Relaxed structures: LuTaO4

One point defect at a time was put into LuTaO4: O vacancy (4-fold site); Ta vacancy. The perfect cell has 24 atoms. Its lattice was held, and the atoms relaxed.

A neutral O vacancy (4-fold site) in LuTaO4 (C2/c), 24-atom cell, relaxed in PBE (VASP):
23
Lattice="-0.1771 -5.4409 -3.8067 -0.1771 5.4409 -3.8067 6.9393 0 -0.044" pbc="T T T"
O 0.623 -0.342 -6.772
Ta 5.747 1.096 -6.665
O 5.551 -2.267 -5.201
O 2.067 3.151 -5.132
O 5.914 0.34 -4.87
Lu 0.67 -1.441 -4.775
Ta 4.147 -1.098 -4.788
Lu 4.129 3.996 -4.791
O 2.335 0.362 -4.686
O 2.704 -2.271 -4.461
O 6.175 3.119 -4.493
O 0.41 -3.153 -3.248
O 3.887 2.34 -3.224
O 4.282 -0.315 -2.976
Lu 2.423 -3.981 -2.882
Ta 2.507 1.104 -2.869
Lu 5.943 1.441 -2.871
O 0.655 -0.336 -2.729
O 4.479 -3.21 -2.527
O 1.072 2.281 -2.523
Ta 0.83 -1.124 -0.95
O 2.671 0.333 -1.045
O 5.857 0.32 -0.833

A neutral Ta vacancy in LuTaO4 (C2/c), 24-atom cell, spin-polarized, relaxed in PBE (VASP):
23
Lattice="-0.1771 -5.4409 -3.8067 -0.1771 5.4409 -3.8067 6.9393 0 -0.044" pbc="T T T"
Ta 5.795 1.106 -6.804
O 3.892 -0.346 -6.536
O 0.478 -0.178 -6.54
O 5.523 -2.335 -5.166
O 2.154 3.009 -5.12
O 5.904 0.325 -4.942
Lu 0.646 -1.503 -4.764
Ta 4.116 -1.151 -4.786
O 2.327 0.325 -4.629
O 6.077 3.009 -4.452
O 2.708 -2.335 -4.406
O 3.856 2.313 -3.291
O 0.415 -3.098 -3.245
O 4.339 -0.346 -3.035
O 0.814 -0.178 -2.987
Lu 2.423 -4.065 -2.884
Lu 5.986 1.376 -2.881
Ta 2.437 1.106 -2.767
O 4.553 -3.127 -2.474
O 1.055 2.343 -2.476
O 2.794 0.392 -1.052
Lu 4.293 -1.355 -0.979
O 5.792 0.392 -0.906
